Relaxed structures: RbLiMoO4

In RbLiMoO4, one Li atom in 4 was replaced by Na or Pb. All runs used one cell of 28 atoms, in which the atoms and the lattice relaxed.

RbLiMoO4 (Cc), relaxed in HSE06:
{"group": "Cc", "cell": {"a": 9.825, "b": 5.724, "c": 10.068, "beta": 110.69}, "sites": [["Li", "4a", 0.3783, 0.2579, 0.1298], ["Mo", "4a", 0.253, 0.2503, 0.7539], ["O", "4a", 0.0747, 0.312, 0.6411], ["O", "4a", 0.2651, 0.2813, 0.9311], ["O", "4a", 0.2965, 0.0376, 0.2237], ["O", "4a", 0.3755, 0.4437, 0.7198], ["Rb", "4a", 0.0002, 0.2232, 0.0016]]}

RbLiMoO4 (Cc), relaxed in PBEsol:
{"group": "Cc", "cell": {"a": 9.709, "b": 5.66, "c": 10.011, "beta": 111.14}, "sites": [["Li", "4a", 0.3786, 0.2584, 0.1303], ["Mo", "4a", 0.2532, 0.2515, 0.754], ["O", "4a", 0.0732, 0.318, 0.6337], ["O", "4a", 0.2609, 0.29, 0.9317], ["O", "4a", 0.2946, 0.0452, 0.227], ["O", "4a", 0.3835, 0.441, 0.7229], ["Rb", "4a", 0.4994, 0.2834, 0.5013]]}

RbLiMoO4 (Cc), relaxed in HISS:
{"group": "Cc", "cell": {"a": 9.757, "b": 5.687, "c": 10.012, "beta": 110.78}, "sites": [["Li", "4a", 0.3783, 0.2583, 0.1299], ["Mo", "4a", 0.2531, 0.2504, 0.7539], ["O", "4a", 0.0751, 0.3128, 0.6397], ["O", "4a", 0.2639, 0.2831, 0.9305], ["O", "4a", 0.296, 0.0384, 0.2247], ["O", "4a", 0.3769, 0.4421, 0.7207], ["Rb", "4a", 0.0001, 0.2219, 0.0016]]}

Na substituting for Li in RbLiMoO4 (Cc), 1 in 4, relaxed in HSE06:
28
Lattice="0.0115 5.7753 -0.0062 -9.947 -0.0198 0.0164 1.3228 -2.8954 9.5104" pbc="T T T"
O -2.77 1.795 0.633
O -7.9 4.514 0.728
Mo -3.349 1.372 2.236
O -3.638 -0.357 2.321
Mo -8.529 4.393 2.364
O 0.095 -0.217 2.569
O -4.851 2.217 2.569
O -9.116 2.765 2.658
O -2.145 1.812 3.438
Na -5.108 4.249 3.447
O -7.273 -1.024 3.529
Li -0.249 1.457 3.494
Rb -1.77 -1.31 4.731
Rb -6.916 1.593 4.85
O 0.196 1.321 5.372
O -4.587 -1.61 5.584
Mo -0.251 1.431 7.067
Mo -5.159 -1.484 7.232
O -1.535 0.279 7.394
O -0.807 3.056 7.425
O -5.752 0.143 7.531
O -6.451 3.139 7.485
O -8.785 1.06 8.064
O -3.819 -1.808 8.319
Li -1.907 -1.405 8.302
Li -6.898 1.457 8.343
Rb -3.595 1.198 9.43
Rb -8.578 -1.56 9.467

Na substituting for Li in RbLiMoO4 (Cc), 1 in 4, relaxed in PBEsol:
28
Lattice="0.019 5.6997 -0.0049 -9.8378 -0.0326 0.0845 1.2391 -2.8536 9.4005" pbc="T T T"
O -2.709 1.818 0.636
O -7.747 4.484 0.787
Mo -3.321 1.362 2.233
O -3.579 -0.387 2.298
Mo -8.444 4.309 2.405
O 0.002 -0.255 2.509
O -4.858 2.183 2.543
O -8.981 2.641 2.655
Na -5.084 4.214 3.423
Li -0.26 1.414 3.452
O -2.143 1.812 3.477
O -7.248 -1.006 3.635
Rb -1.787 -1.262 4.696
Rb -6.859 1.623 4.847
O 0.207 1.251 5.308
O -4.554 -1.663 5.543
Mo -0.295 1.41 6.997
Mo -5.163 -1.469 7.185
O -1.636 0.297 7.303
O -0.815 3.071 7.312
O -5.708 0.198 7.432
O -6.503 3.122 7.441
O -8.753 1.005 8.125
Li -1.953 -1.38 8.219
O -3.848 -1.808 8.319
Li -6.874 1.437 8.309
Rb -8.557 -1.599 9.429
Rb -3.611 1.155 9.355

Na substituting for Li in RbLiMoO4 (Cc), 1 in 4, relaxed in r2SCAN:
28
Lattice="0.025 5.7093 -0.0003 -9.8355 -0.0429 0.0838 1.2366 -2.8494 9.4177" pbc="T T T"
O -2.706 1.811 0.643
O -7.746 4.47 0.792
Mo -3.318 1.354 2.237
O -3.579 -0.394 2.304
Mo -8.439 4.298 2.413
O 0.012 -0.254 2.519
O -4.853 2.178 2.543
O -8.99 2.637 2.661
Na -5.071 4.205 3.431
Li -0.258 1.413 3.466
O -2.144 1.799 3.484
O -7.242 -1.043 3.635
Rb -1.771 -1.275 4.712
Rb -6.824 1.615 4.86
O 0.203 1.27 5.325
O -4.568 -1.668 5.55
Mo -0.298 1.429 7.014
Mo -5.168 -1.463 7.193
O -1.632 0.31 7.321
O -0.827 3.087 7.327
O -5.727 0.2 7.431
O -6.488 3.129 7.469
O -8.754 1.026 8.143
Li -1.951 -1.365 8.239
O -3.847 -1.781 8.326
Li -6.875 1.443 8.327
Rb -8.536 -1.592 9.448
Rb -3.613 1.178 9.377

Na substituting for Li in RbLiMoO4 (Cc), 1 in 4, relaxed in HISS:
28
Lattice="0.0142 5.7368 -0.0068 -9.8846 -0.0244 0.032 1.2982 -2.8764 9.4529" pbc="T T T"
O -2.742 1.782 0.634
O -7.841 4.481 0.743
Mo -3.326 1.363 2.224
O -3.613 -0.355 2.312
Mo -8.477 4.355 2.364
O 0.079 -0.229 2.545
O -4.821 2.203 2.545
O -9.046 2.732 2.654
O -2.137 1.803 3.426
Na -5.08 4.221 3.434
O -7.241 -1.016 3.53
Li -0.247 1.44 3.475
Rb -1.77 -1.297 4.705
Rb -6.876 1.591 4.832
O 0.197 1.294 5.346
O -4.567 -1.62 5.564
Mo -0.262 1.421 7.026
Mo -5.142 -1.477 7.199
O -1.551 0.289 7.348
O -0.805 3.044 7.363
O -5.72 0.147 7.481
O -6.433 3.127 7.452
O -8.754 1.045 8.048
O -3.817 -1.8 8.288
Li -1.909 -1.394 8.252
Li -6.869 1.445 8.306
Rb -8.541 -1.563 9.425
Rb -3.589 1.182 9.385

Pb substituting for Li in RbLiMoO4 (Cc), 1 in 4, spin-polarized, relaxed in HSE06:
28
Lattice="0.107 5.7678 0.0222 -10.5355 -0.1824 0.1969 1.176 -2.8222 9.1613" pbc="T T T"
O -3.514 1.77 0.67
O -8.562 4.492 1.118
O 0.258 2.723 2.186
O -3.986 -0.487 2.404
Mo -3.749 1.359 2.388
O -0.257 -0.254 2.639
Mo -9.485 4.092 2.567
Pb -5.911 4.384 2.925
O -5.286 2.271 2.974
Li -0.615 1.48 3.378
O -2.508 1.665 3.622
O -8.359 4.017 3.91
Rb -2.257 -1.362 4.564
Rb -7.411 1.518 5.032
O 0.153 1.728 5.148
O -5.634 -1.111 5.21
Mo -5.418 -1.396 6.949
Mo 0.024 1.414 6.857
O -3.737 -1.798 7.224
O -0.975 -0.001 7.157
O -6.361 3.07 7.502
O -8.878 1.002 7.677
O -0.724 2.778 7.675
O -5.807 0.074 7.807
Li -1.933 -1.446 8.031
Li -7.061 1.419 8.405
Rb -3.149 1.461 8.774
Rb -9.114 -1.726 9.171

Pb substituting for Li in RbLiMoO4 (Cc), 1 in 4, spin-polarized, relaxed in PBEsol:
28
Lattice="0.1033 5.7978 0.0386 -10.3792 -0.1792 0.1966 1.1561 -2.8096 8.981" pbc="T T T"
O -3.475 1.929 0.75
O -8.435 4.579 1.114
O 0.258 2.706 2.115
O -3.828 -0.496 2.227
Mo -3.799 1.311 2.379
Mo -9.34 4.09 2.564
O -0.272 -0.31 2.732
Pb -5.903 4.495 2.831
O -5.312 2.141 2.947
Li -0.619 1.478 3.315
O -2.531 1.69 3.56
O -8.142 3.974 3.871
Rb -2.27 -1.423 4.507
O -5.404 -1.194 5.003
Rb -7.254 1.518 4.984
O 0.116 1.881 5.055
Mo -5.32 -1.387 6.786
Mo 0.005 1.486 6.764
O -1.03 0.069 7.016
O -3.633 -1.776 7.174
O -6.34 3.144 7.362
O -5.734 0.16 7.549
O -8.728 1 7.547
O -0.692 2.851 7.653
Li -1.884 -1.398 7.946
Li -6.941 1.473 8.228
Rb -3.202 1.466 8.514
Rb -8.826 -1.675 8.915

Pb substituting for Li in RbLiMoO4 (Cc), 1 in 4, spin-polarized, relaxed in HISS:
28
Lattice="0.1131 5.7195 0.0196 -10.524 -0.1922 0.2039 1.1645 -2.801 9.1021" pbc="T T T"
O -3.511 1.759 0.669
O -8.584 4.455 1.119
O 0.27 2.67 2.152
O -4.011 -0.48 2.416
Mo -3.731 1.357 2.381
Mo -9.487 4.028 2.56
O -0.286 -0.289 2.65
Pb -5.913 4.342 2.905
O -5.268 2.258 2.976
Li -0.608 1.457 3.357
O -2.492 1.655 3.603
O -8.359 3.949 3.887
Rb -2.266 -1.35 4.549
Rb -7.399 1.498 5.008
O 0.158 1.731 5.114
O -5.644 -1.111 5.172
Mo 0.027 1.402 6.807
Mo -5.416 -1.391 6.901
O -0.974 -0.002 7.094
O -3.743 -1.795 7.167
O -6.349 3.041 7.456
O -8.872 0.971 7.625
O -0.712 2.751 7.636
O -5.796 0.071 7.754
Li -1.936 -1.432 7.974
Li -7.061 1.397 8.359
Rb -3.131 1.464 8.728
Rb -9.098 -1.733 9.091
